Relaxed structures: InAlN2

The amount of C in InAlN2 was varied, by putting it in place of one N atom (site 5 of 6) in cells of 36 and 12 atoms. In each cell the atoms and the lattice relaxed.

C substituting for N (site 5 of 6) in InAlN2 (P3m1), 5.56% C, spin-polarized, relaxed in PBEsol (Quantum ESPRESSO):
{"group": "P31m", "cell": {"a": 5.74, "c": 16.391}, "sites": [["Al", "1a", 0, 0, 0.1874], ["Al", "1a", 0, 0, 0.4807], ["Al", "2b", "1/3", "2/3", 0.1842], ["Al", "2b", "1/3", "2/3", 0.4816], ["Al", "3c", 0, 0.6648, 0.3333], ["C", "1a", 0, 0, 0.0681], ["In", "1a", 0, 0, 0.8331], ["In", "2b", "1/3", "2/3", 0.8294], ["In", "3c", 0, 0.6674, 0.0137], ["In", "3c", 0, 0.6685, 0.6474], ["N", "1a", 0, 0, 0.3654], ["N", "1a", 0, 0, 0.7014], ["N", "2b", "1/3", "2/3", 0.0679], ["N", "2b", "1/3", "2/3", 0.3667], ["N", "2b", "1/3", "2/3", 0.6986], ["N", "3c", 0, 0.6629, 0.8825], ["N", "3c", 0, 0.6632, 0.2184], ["N", "3c", 0, 0.6673, 0.5137]]}

C substituting for N (site 5 of 6) in InAlN2 (P3m1), 16.7% C, spin-polarized, relaxed in PBEsol (Quantum ESPRESSO):
12
Lattice="3.3011 0 0 -1.6506 2.8588 0 0 0 16.6505" pbc="T T T"
N 1.651 0.953 2.02
In 0 0 2.885
N 0 0 5.029
In 1.651 0.953 5.895
N 1.651 0.953 8.083
Al 0 0 8.622
N 0 0 10.506
Al 1.651 0.953 11.056
N 1.651 0.953 12.939
Al 0 0 13.494
C 0 0 15.5
In 1.651 0.953 16.528
